Relaxed structures: HfO2

Films of HfO2 with (100) faces were cut to different thicknesses. Each has the bulk's composition, and bare surfaces. The in-plane lattice was held at the bulk's, and all atoms relaxed.

The (100) surface of HfO2 (P42/nmc), 3.6 Å film, relaxed in PBE (VASP):
6
Lattice="3.5886 0 0 0 5.2295 0 0 0 14.7945" pbc="T T F"
O 1.794 1.211 6.456
O 1.794 4.019 6.456
Hf 0 0 6.93
Hf 1.794 2.615 7.864
O 0 1.404 8.339
O 0 3.825 8.339

The (100) surface of HfO2 (P42/nmc), 5.4 Å film, relaxed in PBE (VASP):
9
Lattice="3.5886 0 0 0 5.2295 0 0 0 16.5889" pbc="T T F"
O 1.794 1.026 6.357
O 1.794 3.796 6.564
Hf 0 0 6.664
O 0 1.369 8.294
Hf 1.794 2.711 8.294
O 0 4.002 8.294
Hf 0 0 9.924
O 1.794 3.796 10.024
O 1.794 1.026 10.232

The (100) surface of HfO2 (P42/nmc), 7.2 Å film, relaxed in PBE (VASP):
12
Lattice="3.5886 0 0 0 5.2295 0 0 0 18.3834" pbc="T T F"
O 1.794 1.676 6.36
O 1.794 4.482 6.41
Hf 0 0.537 6.78
Hf 1.794 3.101 7.861
O 0 2.003 8.143
O 0 4.502 8.348
O 1.794 3.342 10.035
O 1.794 0.612 10.24
Hf 0 4.743 10.523
Hf 1.794 2.078 11.603
O 0 0.939 12.023
O 0 3.362 11.973

The (100) surface of HfO2 (P42/nmc), 9.0 Å film, relaxed in PBE (VASP):
15
Lattice="3.5886 0 0 0 5.2295 0 0 0 20.1778" pbc="T T F"
O 1.794 1.233 6.423
O 1.794 3.998 6.486
Hf 0 0.098 6.731
Hf 1.794 2.66 8.056
O 0 1.469 8.252
O 0 4.038 8.281
O 1.794 0.687 10.089
O 1.794 3.323 10.089
Hf 0 5.028 10.089
O 0 1.469 11.926
O 0 4.038 11.897
Hf 1.794 2.66 12.122
Hf 0 0.098 13.447
O 1.794 3.998 13.692
O 1.794 1.233 13.755
